Relaxed structures: MgCN2

Hydrostatic pressure was applied to MgCN2. The atoms and the lattice relaxed at each pressure.

MgCN2 (P63/mmc), relaxed in LDA (Quantum ESPRESSO):
{"group": "P6_3/mmc", "cell": {"a": 3.204, "c": 9.386}, "sites": [["C", "2c", "1/3", "2/3", 0.25], ["Mg", "2a", 0, 0, 0], ["N", "4f", "1/3", "2/3", 0.1197]]}

MgCN2 (P63/mmc), at 1.5 GPa, relaxed in r2SCAN (VASP):
{"group": "P6_3/mmc", "cell": {"a": 3.232, "c": 9.407}, "sites": [["C", "2c", "1/3", "2/3", 0.25], ["Mg", "2a", 0, 0, 0], ["N", "4f", "1/3", "2/3", 0.1198]]}

MgCN2 (P63/mmc), at 1.5 GPa, relaxed in PBEsol (VASP):
{"group": "P6_3/mmc", "cell": {"a": 3.231, "c": 9.425}, "sites": [["C", "2c", "1/3", "2/3", 0.25], ["Mg", "2a", 0, 0, 0], ["N", "4f", "1/3", "2/3", 0.1195]]}

MgCN2 (P63/mmc), at 1.5 GPa, relaxed in LDA (Quantum ESPRESSO):
{"group": "P6_3/mmc", "cell": {"a": 3.184, "c": 9.373}, "sites": [["C", "2c", "1/3", "2/3", 0.25], ["Mg", "2a", 0, 0, 0], ["N", "4f", "1/3", "2/3", 0.1196]]}

MgCN2 (P63/mmc), at 3 GPa, relaxed in r2SCAN (VASP):
{"group": "P6_3/mmc", "cell": {"a": 3.212, "c": 9.393}, "sites": [["C", "2c", "1/3", "2/3", 0.25], ["Mg", "2a", 0, 0, 0], ["N", "4f", "1/3", "2/3", 0.1198]]}

MgCN2 (P63/mmc), at 3 GPa, relaxed in PBEsol (VASP):
{"group": "P6_3/mmc", "cell": {"a": 3.21, "c": 9.412}, "sites": [["C", "2c", "1/3", "2/3", 0.25], ["Mg", "2a", 0, 0, 0], ["N", "4f", "1/3", "2/3", 0.1195]]}

MgCN2 (P63/mmc), at 3 GPa, relaxed in LDA (Quantum ESPRESSO):
{"group": "P6_3/mmc", "cell": {"a": 3.165, "c": 9.36}, "sites": [["C", "2c", "1/3", "2/3", 0.25], ["Mg", "2a", 0, 0, 0], ["N", "4f", "1/3", "2/3", 0.1196]]}

MgCN2 (P63/mmc), at 4.5 GPa, relaxed in r2SCAN (VASP):
{"group": "P6_3/mmc", "cell": {"a": 3.194, "c": 9.38}, "sites": [["C", "2c", "1/3", "2/3", 0.25], ["Mg", "2a", 0, 0, 0], ["N", "4f", "1/3", "2/3", 0.1197]]}

MgCN2 (P63/mmc), at 4.5 GPa, relaxed in PBEsol (VASP):
{"group": "P6_3/mmc", "cell": {"a": 3.19, "c": 9.399}, "sites": [["C", "2c", "1/3", "2/3", 0.25], ["Mg", "2a", 0, 0, 0], ["N", "4f", "1/3", "2/3", 0.1194]]}

MgCN2 (P63/mmc), at 4.5 GPa, relaxed in LDA (Quantum ESPRESSO):
{"group": "P6_3/mmc", "cell": {"a": 3.147, "c": 9.349}, "sites": [["C", "2c", "1/3", "2/3", 0.25], ["Mg", "2a", 0, 0, 0], ["N", "4f", "1/3", "2/3", 0.1195]]}
